Relaxed structures: MnSnO3

One point defect at a time was put into MnSnO3: Sn-on-Mn antisite; O interstitial. The perfect cell has 40 atoms. Its lattice was held, and the atoms relaxed.

A neutral Sn-on-Mn antisite in MnSnO3 (R-3), 40-atom cell, spin-polarized, relaxed in PBE (VASP):
{"group": "R3", "cell": {"a": 10.838, "c": 14.652}, "sites": [["Mn", "3a", 0, 0, 0.6387], ["Mn", "9b", 0.0012, 0.5005, 0.3636], ["Mn", "9b", 0.0078, 0.5019, 0.6377], ["O", "9b", 0.0003, 0.8467, 0.2434], ["O", "9b", 0.0075, 0.3539, 0.2489], ["O", "9b", 0.012, 0.8285, 0.5782], ["O", "9b", 0.018, 0.1776, 0.0854], ["O", "9b", 0.0194, 0.6779, 0.0859], ["O", "9b", 0.1429, 0.463, 0.0849], ["O", "9b", 0.1516, 0.0044, 0.7542], ["O", "9b", 0.1751, 0.687, 0.5817], ["Sn", "3a", 0, 0, 0.1474], ["Sn", "3a", 0, 0, 0.3664], ["Sn", "3a", 0, 0, 0.8493], ["Sn", "9b", 0.0019, 0.5008, 0.8496], ["Sn", "9b", 0.1681, 0.8316, 0.4858]]}

A neutral O interstitial in MnSnO3 (R-3), 40-atom cell, spin-polarized, relaxed in PBE (VASP):
41
Lattice="5.4192 3.1288 -4.8841 5.4192 -3.1288 4.8841 0 -6.2576 -4.8841" pbc="T T T"
Sn 5.42 -3.095 -7.676
O 6.797 -4.4 -6.639
O 3.835 -3.109 -6.192
O 6.252 -1.755 -6.218
O 5.813 -4.981 -5.634
Mn 2.698 -4.73 -5.356
Mn 5.4 -0.05 -5.35
Mn 8.292 -4.718 -5.247
Mn 5.363 -3.14 -4.446
O 1.84 -6.029 -3.761
O 9.742 -4.731 -3.669
O 1.918 -3.278 -3.656
O 4.458 -1.433 -3.671
O 6.979 -0.168 -3.677
O 7.307 -6.178 -3.552
O 4.318 -4.768 -3.587
O 7.34 -3.32 -3.645
O 4.651 1.413 -3.584
Sn 5.416 -6.289 -2.705
Sn 2.627 -1.608 -2.691
Sn 8.09 -1.623 -2.7
Sn 5.34 -0.121 -2.262
Sn 2.695 -4.732 -2.229
Sn 8.114 -4.741 -2.195
O 6.152 -7.741 -1.291
O 3.822 -6.183 -1.265
O 6.282 -4.906 -1.266
O 8.875 -3.05 -1.278
O 3.421 -3.037 -1.275
O 6.448 -1.6 -1.324
O 1.002 -1.547 -1.292
O 8.97 -0.252 -1.259
O 3.491 -0.246 -1.317
Mn 5.366 -3.178 -0.444
Mn 5.43 -6.228 0.376
Mn 2.648 -1.62 0.415
Mn 8.113 -1.626 0.408
O 4.504 -4.534 1.243
O 6.995 -3.224 1.232
O 4.596 -1.703 1.253
Sn 5.371 -3.154 2.648
